Relaxed structures: Si

In pure Si, one Si atom in 32 was replaced by H, B or Sn. All runs used one cell of 32 atoms, in which the atoms and the lattice relaxed.

H substituting for Si in Si (Ia-3), 1 in 32, relaxed in PBE (VASP):
{"group": "R3", "cell": {"a": 9.379, "c": 22.935}, "sites": [["H", "3a", 0, 0, 0.1454], ["Si", "3a", 0, 0, 0.0786], ["Si", "3a", 0, 0, 0.3286], ["Si", "3a", 0, 0, 0.4304], ["Si", "3a", 0, 0, 0.5669], ["Si", "3a", 0, 0, 0.6695], ["Si", "3a", 0, 0, 0.8308], ["Si", "3a", 0, 0, 0.9345], ["Si", "9b", 0.0199, 0.7552, 0.8151], ["Si", "9b", 0.0202, 0.2555, 0.693], ["Si", "9b", 0.0231, 0.262, 0.9434], ["Si", "9b", 0.0544, 0.4591, 0.1111], ["Si", "9b", 0.0663, 0.3983, 0.8531], ["Si", "9b", 0.1034, 0.7007, 0.9756], ["Si", "9b", 0.1065, 0.7048, 0.7239], ["Si", "9b", 0.1088, 0.7283, 0.2233]]}

B substituting for Si in Si (Ia-3), 1 in 32, relaxed in PBE (VASP):
{"group": "R3", "cell": {"a": 9.299, "c": 22.923}, "sites": [["B", "3a", 0, 0, 0.1747], ["Si", "3a", 0, 0, 0.0865], ["Si", "3a", 0, 0, 0.3272], ["Si", "3a", 0, 0, 0.4292], ["Si", "3a", 0, 0, 0.5739], ["Si", "3a", 0, 0, 0.6762], ["Si", "3a", 0, 0, 0.8218], ["Si", "3a", 0, 0, 0.9232], ["Si", "9b", 0.0162, 0.2631, 0.4429], ["Si", "9b", 0.0277, 0.2675, 0.6899], ["Si", "9b", 0.029, 0.2338, 0.1899], ["Si", "9b", 0.0353, 0.2715, 0.9378], ["Si", "9b", 0.0963, 0.6952, 0.9766], ["Si", "9b", 0.0981, 0.6985, 0.225], ["Si", "9b", 0.1014, 0.6984, 0.7262], ["Si", "9b", 0.1041, 0.7057, 0.4742]]}

Sn substituting for Si in Si (Ia-3), 1 in 32, relaxed in PBE (VASP):
{"group": "R3", "cell": {"a": 9.486, "c": 23.133}, "sites": [["Si", "3a", 0, 0, 0.0622], ["Si", "3a", 0, 0, 0.3228], ["Si", "3a", 0, 0, 0.424], ["Si", "3a", 0, 0, 0.5753], ["Si", "3a", 0, 0, 0.6765], ["Si", "3a", 0, 0, 0.8267], ["Si", "3a", 0, 0, 0.9292], ["Si", "9b", 0.0278, 0.2628, 0.9434], ["Si", "9b", 0.0328, 0.2651, 0.6927], ["Si", "9b", 0.034, 0.2866, 0.1923], ["Si", "9b", 0.0409, 0.267, 0.441], ["Si", "9b", 0.0945, 0.6921, 0.4758], ["Si", "9b", 0.0981, 0.697, 0.7246], ["Si", "9b", 0.1001, 0.6977, 0.2254], ["Si", "9b", 0.1003, 0.6997, 0.9742], ["Sn", "3a", 0, 0, 0.175]]}
